Monoclinic SrMg3Hf2Zr2Sb8 from first principles

SrMg3Hf2Zr2Sb8 was built from Ca2HfZrSb4 (P2/m) by replacing Ca by Mg, then replacing 25% of the Mg by Sr in an ordered pattern.

Method
VASP relaxed the cell in r2SCAN, with PBE PAW potentials (Mg, Sr_sv, Zr_sv, Sb, Hf_pv), a 450 eV cutoff, Gaussian smearing of 0.1 eV. That geometry also served for the hybrid HSE06 (VASP). A copy was also relaxed with PBEsol (VASP).

Computing times, on virtual CPUs of a shared AMD EPYC server
Method | k-points | One run
r2SCAN (VASP) | 4×4×4 | 3.5 min on 12 CPUs
PBEsol (VASP) | 4×4×4 | 2.5 min on 6 CPUs
HSE06 (VASP) | 4×4×4 | 25 min on 16 CPUs
One run is the wall time to compute the 16-atom cell from scratch, at fixed geometry with those k-points, plus any analysis of its bands, orbitals and charges, which differs between methods. HSE06 (VASP) takes its exact exchange from every second k-point along each axis.

In a related crystal, the density of states within 0.4 eV of E_F still moved on a denser k-mesh. HSE06 tends to make a metal's bands too wide and its moments too large, so a GGA is often nearer to measurement. The density of states is a broadened average over interpolated bands, and can be 20% or more from the value at the Fermi level itself.

Structure
The crystal is monoclinic (C2/m). Its primitive cell in POSCAR format:
SrMg3Hf2Zr2Sb8
1.0
0 -8.3067 0
7.195 -4.1534 -0.0016
-2.3975 4.1534 7.2206
Sr Mg Zr Sb Hf
1 3 2 8 2
Direct
0 0 0
0.5 0 0
0.5 0.5 0
0 0.5 0
0 0.5 0.5
0.5 0.5 0.5
0.2478 0.2437 0.7393
0.7398 0.2534 0.733
0.7522 0.7563 0.2607
0.2602 0.7466 0.267
0.7452 0.2583 0.2659
0.2623 0.2583 0.2659
0.7377 0.7417 0.7341
0.2548 0.7417 0.7341
0 0 0.5
0.5 0 0.5

Stability
At 0 K, the machine-learned potential PET-OMat-S finds no imaginary vibration at the zone centre. Its r2SCAN energy of mixing from Mg2HfZrSb4 and Sr2HfZrSb4 in the P2/m structure is +31 meV/atom.

Properties
Method | Formation energy (eV/atom) | Volume per atom (Å³) | Density of states within 0.4 eV of E_F (states/eV per atom)
r2SCAN | −0.575 | 26.97 | 0.26
HSE06 | n/a | n/a | 0.19
PBEsol | −0.461 | 26.00 | 0.38

It has no band gap in r2SCAN, and the states at the Fermi level are mainly Zr d, Sb p and Hf d. It has none in HSE06 either.